Relaxed structures: SrIn2P2

In SrIn2P2, a fraction x of the Sr atoms was replaced by Ba. Every composition used one cell of 10 atoms with 2 of these sites, and the atoms and the lattice relaxed.

SrIn2P2 (C2/m), relaxed in r2SCAN (VASP):
{"group": "C2/m", "cell": {"a": 7.15, "b": 4.129, "c": 9.273, "beta": 104.89}, "sites": [["In", "4i", 0.0519, 0.5, 0.6556], ["P", "4i", 0.2393, 0.5, 0.2181], ["Sr", "2a", 0, 0, 0]]}

SrIn2P2 (C2/m), relaxed in PBEsol (VASP):
{"group": "C2/m", "cell": {"a": 7.098, "b": 4.099, "c": 9.168, "beta": 104.96}, "sites": [["In", "4i", 0.0521, 0.5, 0.6563], ["P", "4i", 0.2388, 0.5, 0.2164], ["Sr", "2a", 0, 0, 0]]}

SrIn2P2 (C2/m), relaxed in LDA (SIESTA):
{"group": "C2/m", "cell": {"a": 7.054, "b": 4.074, "c": 9.067, "beta": 105.05}, "sites": [["In", "4i", 0.0521, 0.5, 0.6564], ["P", "4i", 0.2383, 0.5, 0.2149], ["Sr", "2a", 0, 0, 0]]}

BaSrIn4P4 (P2/m), relaxed in PBEsol (VASP):
{"group": "P2/m", "cell": {"a": 7.159, "b": 4.136, "c": 9.279, "beta": 104.92}, "sites": [["Ba", "1a", 0, 0, 0], ["In", "2m", 0.4491, 0, 0.347], ["In", "2n", 0.0521, 0.5, 0.6559], ["P", "2m", 0.2644, 0, 0.7796], ["P", "2n", 0.2458, 0.5, 0.2239], ["Sr", "1e", 0.5, 0.5, 0]]}

BaSrIn4P4 (P2/m), relaxed in LDA (SIESTA):
{"group": "P2/m", "cell": {"a": 7.123, "b": 4.115, "c": 9.187, "beta": 105.0}, "sites": [["Ba", "1a", 0, 0, 0], ["In", "2m", 0.4493, 0, 0.3471], ["In", "2n", 0.0522, 0.5, 0.6558], ["P", "2m", 0.2651, 0, 0.7806], ["P", "2n", 0.2461, 0.5, 0.2233], ["Sr", "1e", 0.5, 0.5, 0]]}

BaIn2P2 (C2/m), relaxed in r2SCAN (VASP):
{"group": "C2/m", "cell": {"a": 7.275, "b": 4.201, "c": 9.514, "beta": 104.77}, "sites": [["Ba", "2a", 0, 0, 0], ["In", "4i", 0.0505, 0.5, 0.6515], ["P", "4i", 0.2434, 0.5, 0.2301]]}

BaIn2P2 (C2/m), relaxed in PBEsol (VASP):
{"group": "C2/m", "cell": {"a": 7.217, "b": 4.169, "c": 9.374, "beta": 104.89}, "sites": [["Ba", "2a", 0, 0, 0], ["In", "4i", 0.0508, 0.5, 0.6527], ["P", "4i", 0.2426, 0.5, 0.2276]]}
